Magnetic moments of Ba2FeAlO5 (Imma)

The starting structure is that of Ba2InGaO5 (Ima2), with In replaced by Fe, and Ga replaced by Al.

Method
VASP relaxed the atoms and the lattice in PBE+U, with PBE PAW potentials (O, Al, Fe_pv, Ba_sv_GW), a 520 eV cutoff, Gaussian smearing of 0.05 eV, U = 5.3 eV on Fe d and 4×4×4 k-points along the computed cell's own vectors. r2SCAN was run once at that geometry, with no U, from the same starting spins. The spins are collinear and spin–orbit coupling is left out, so no moment has an orbital part. An atom's moment is the part within a sphere round it, so the atoms' moments needn't add up to the cell's. In a test, such moments on V to Ni lay typically 0.2 to 0.4 μB from measured ordered moments. In a test, a search of spin orders like the one below ended with antiparallel spins for three in four known antiferromagnets, and with parallel ones for seven in eight ferromagnets.

Computing times, on virtual CPUs of a shared server
Method | k-points | Work | Runs | Total CPU time
PBE+U (VASP) | 4×4×4 | 1 cell of 18 atoms, relaxed | 5 | 81 min
r2SCAN (VASP) | 4×4×4 | 1 cell of 18 atoms, fixed geometry | 1 | 47 min
A total includes any relaxation, mostly from another method's geometry, and further runs for band edges, spin states, other properties or references, whose cells and meshes can differ.

The PBE+U formation energy is against the pure elements, each relaxed by the same method but with no U on Fe. It includes the fitted corrections of Wang et al. (2021) that the Materials Project uses: −0.687 eV for each O and −2.256 eV for each Fe. In a test on known compounds, such values lay typically 0.05 eV per atom from measured enthalpies, and over 0.18 in one case of ten. It doesn't show whether the crystal is stable against other compounds.

Structure
The crystal is orthorhombic (Imma). Its 18-atom cell in JSON:
{"lattice_angstrom": [[0.0, 0.0, 5.764], [0.0, 5.9493, 0.0], [-7.6639, 2.9747, 2.882]], "species": ["O", "O", "O", "O", "O", "O", "O", "O", "O", "O", "Al", "Al", "Fe", "Fe", "Ba", "Ba", "Ba", "Ba"], "fractional": [[0.7437, 0.7574, 0.9853], [0.729, 0.2426, 0.0147], [0.229, 0.2426, 0.0147], [0.2437, 0.7574, 0.9853], [0.3405, 0.4091, 0.2917], [0.6322, 0.5909, 0.7083], [0.1322, 0.2008, 0.7083], [0.8405, 0.7992, 0.2917], [0.9864, 0.0, 0.5], [0.4864, 0.0, 0.5], [0.2364, 0.1751, 0.5], [0.7364, 0.8249, 0.5], [0.4864, 0.5, 0.0], [0.9864, 0.0, 0.0], [0.8681, 0.3908, 0.2365], [0.1046, 0.6092, 0.7635], [0.6046, 0.1273, 0.7635], [0.3681, 0.8727, 0.2365]]}

Spin moments in μB, in the same order of atoms:
PBE+U: 0.00 0.00 0.00 0.00 0.05 0.05 −0.05 −0.05 0.00 0.00 0.00 0.00 4.22 −4.22 0.00 0.00 0.00 0.00
r2SCAN: 0.00 0.00 0.00 0.00 0.06 0.06 −0.06 −0.06 0.00 0.00 0.00 0.00 4.02 −4.02 0.00 0.00 0.00 0.00

Results
Property | Method and value
Net spin moment of the 18-atom cell | PBE+U gives 0.00 μB, r2SCAN gives 0.00 μB
Formation energy | PBE+U gives −2.840 eV/atom
Volume | PBE+U gives 14.60 Å³ per atom

In PBE+U the state given has antiparallel spins that cancel, and a gap at the computed k-points. Its spins started with sizes of 5 μB on Fe. The crystal was first relaxed from a start with parallel spins, and one other pattern of signs was then tried at that geometry. That lay 142 meV per atom of Fe below the first state, so it was relaxed in its turn and is the one given. The first had parallel spins, with a net moment of 10.00 μB for this cell. An order that wasn't tried may lie lower. The relaxation kept the symmetry of the atoms and their starting spins. Any distortions of under 0.02 Å were then averaged out. The crystal started in the space group Ima2 and ended in Imma. That change may belong to this one state at 0 K, and need not be seen in a sample.